Hexagonal AgAuAl2O4 from first principles

The starting structure is a calculated one from the Open Quantum Materials Database.

How was it computed?
The geometry is from HSE06 (our DFT code, 420 eV cutoff) under symmetry constraints. Single-point runs followed with RPA@r2SCAN (VASP). Values from r2SCAN (our DFT code) follow a separate relaxation.

Computing times, on virtual CPUs of a shared AMD EPYC server
Method | k-points | One run
HSE06 (our DFT code) | 9×9×2 | 56 s on 2 CPUs
r2SCAN (our DFT code) | 9×9×2 | 34 s on 1 CPU
r2SCAN+rVV10 (VASP) | 9×9×2 | not given
HISS (our DFT code) | 7×7×2 | 59 s on 1 CPU
RPA@r2SCAN (VASP) | n/a | not given
One run is the wall time to compute the 8-atom cell from scratch, at fixed geometry with those k-points, plus any analysis of its bands, orbitals and charges, which differs between methods. Semilocal runs correct the energies, forces and stresses of HISS (our DFT code) for a coarse k-mesh, and a single run's time leaves them out. The RPA's time for a cell covers about twenty starts of its program, on the primitive cell and several k-meshes, which count as one run.

The RPA's numerical error is about 5 meV per atom in a crystal with a clear gap and 15 in one without, or at times three times that, so it doesn't resolve smaller differences.

Where are the atoms?
data_AgAuAl2O4
_symmetry_space_group_name_H-M 'P-6m2'
_symmetry_Int_Tables_number 187
_cell_length_a 2.898
_cell_length_b 2.898
_cell_length_c 12.183
_cell_angle_alpha 90
_cell_angle_beta 90
_cell_angle_gamma 120
loop_
_atom_site_label
_atom_site_fract_x
_atom_site_fract_y
_atom_site_fract_z
O1 0.6667 0.3333 0.1725
O2 0 0 0.3279
Al1 0.3333 0.6667 0.2506
Ag1 0.6667 0.3333 0
Au1 0 0 0.5

What does the calculation predict?
Method | Band gap (eV) | Formation energy (eV/atom) | Volume per atom (Å³) | Harmonic-mean electron mass (m_e)
HSE06 | 1.50 | −1.977 | 11.08 | n/a
r2SCAN | 0.73 | −2.134 | 11.07 | 0.555
RPA@r2SCAN | n/a | −2.168 | n/a | n/a

In HSE06 the gap is indirect. The hybrid HISS in our DFT code disagrees on the band gap, giving 2.06 eV. Local-orbital BLYP in the program SIESTA disagrees on the volume per atom, giving 11.93 Å³.

What is known of its stability?
At 0 K, HSE06 finds no imaginary vibration at the zone centre.